Relaxed structures: TaNbMoCr

In TaNbMoCr, one Mo atom in 8 was replaced by V, Ag or W. All runs used one cell of 32 atoms, in which the atoms and the lattice relaxed.

V substituting for Mo in TaNbMoCr (F-43m), 1 in 8, relaxed in r2SCAN:
{"group": "F-43m", "cell": {"a": 12.605}, "sites": [["Cr", "4a", 0, 0, 0], ["Cr", "4b", 0, 0, 0.5], ["Cr", "24g", 0.0023, 0.25, 0.75], ["Mo", "4c", 0.25, 0.25, 0.25], ["Mo", "24f", 0, 0, 0.25], ["Nb", "16e", 0.125, 0.125, 0.375], ["Nb", "16e", 0.1253, 0.1253, 0.8747], ["Ta", "16e", 0.125, 0.125, 0.125], ["Ta", "16e", 0.1252, 0.1252, 0.6252], ["V", "4d", 0.25, 0.25, 0.75]]}

V substituting for Mo in TaNbMoCr (F-43m), 1 in 8, relaxed in PBEsol:
{"group": "F-43m", "cell": {"a": 12.516}, "sites": [["Cr", "4a", 0, 0, 0], ["Cr", "4b", 0, 0, 0.5], ["Cr", "24g", 0.0019, 0.25, 0.75], ["Mo", "4c", 0.25, 0.25, 0.25], ["Mo", "24f", 0, 0, 0.25], ["Nb", "16e", 0.125, 0.125, 0.375], ["Nb", "16e", 0.1254, 0.1254, 0.8746], ["Ta", "16e", 0.125, 0.125, 0.125], ["Ta", "16e", 0.1253, 0.1253, 0.6253], ["V", "4d", 0.25, 0.25, 0.75]]}

Ag substituting for Mo in TaNbMoCr (F-43m), 1 in 8, relaxed in r2SCAN:
{"group": "F-43m", "cell": {"a": 12.642}, "sites": [["Ag", "4d", 0.25, 0.25, 0.75], ["Cr", "4a", 0, 0, 0], ["Cr", "4b", 0, 0, 0.5], ["Cr", "24g", 0.0002, 0.25, 0.75], ["Mo", "4c", 0.25, 0.25, 0.25], ["Mo", "24f", 0, 0, 0.2502], ["Nb", "16e", 0.1229, 0.1229, 0.8771], ["Nb", "16e", 0.125, 0.125, 0.375], ["Ta", "16e", 0.1232, 0.1232, 0.6232], ["Ta", "16e", 0.125, 0.125, 0.125]]}

Ag substituting for Mo in TaNbMoCr (F-43m), 1 in 8, relaxed in PBEsol:
{"group": "F-43m", "cell": {"a": 12.552}, "sites": [["Ag", "4d", 0.25, 0.25, 0.75], ["Cr", "4a", 0, 0, 0], ["Cr", "4b", 0, 0, 0.5], ["Cr", "24g", 0.0001, 0.25, 0.25], ["Mo", "4c", 0.25, 0.25, 0.25], ["Mo", "24f", 0, 0, 0.2501], ["Nb", "16e", 0.1232, 0.1232, 0.8768], ["Nb", "16e", 0.1249, 0.1249, 0.3751], ["Ta", "16e", 0.1235, 0.1235, 0.6235], ["Ta", "16e", 0.1249, 0.1249, 0.1249]]}

W substituting for Mo in TaNbMoCr (F-43m), 1 in 8, relaxed in r2SCAN:
{"group": "F-43m", "cell": {"a": 12.629}, "sites": [["Cr", "4a", 0, 0, 0], ["Cr", "4b", 0, 0, 0.5], ["Cr", "24g", 0.0007, 0.25, 0.75], ["Mo", "4c", 0.25, 0.25, 0.25], ["Mo", "24f", 0, 0, 0.25], ["Nb", "16e", 0.1246, 0.1246, 0.8754], ["Nb", "16e", 0.1251, 0.1251, 0.3749], ["Ta", "16e", 0.1246, 0.1246, 0.6246], ["Ta", "16e", 0.1252, 0.1252, 0.1252], ["W", "4d", 0.25, 0.25, 0.75]]}

W substituting for Mo in TaNbMoCr (F-43m), 1 in 8, relaxed in PBEsol:
{"group": "F-43m", "cell": {"a": 12.541}, "sites": [["Cr", "4a", 0, 0, 0], ["Cr", "4b", 0, 0, 0.5], ["Cr", "24g", 0.0005, 0.25, 0.75], ["Mo", "4c", 0.25, 0.25, 0.25], ["Mo", "24f", 0, 0, 0.25], ["Nb", "16e", 0.1246, 0.1246, 0.8754], ["Nb", "16e", 0.1251, 0.1251, 0.3749], ["Ta", "16e", 0.1246, 0.1246, 0.6246], ["Ta", "16e", 0.1251, 0.1251, 0.1251], ["W", "4d", 0.25, 0.25, 0.75]]}
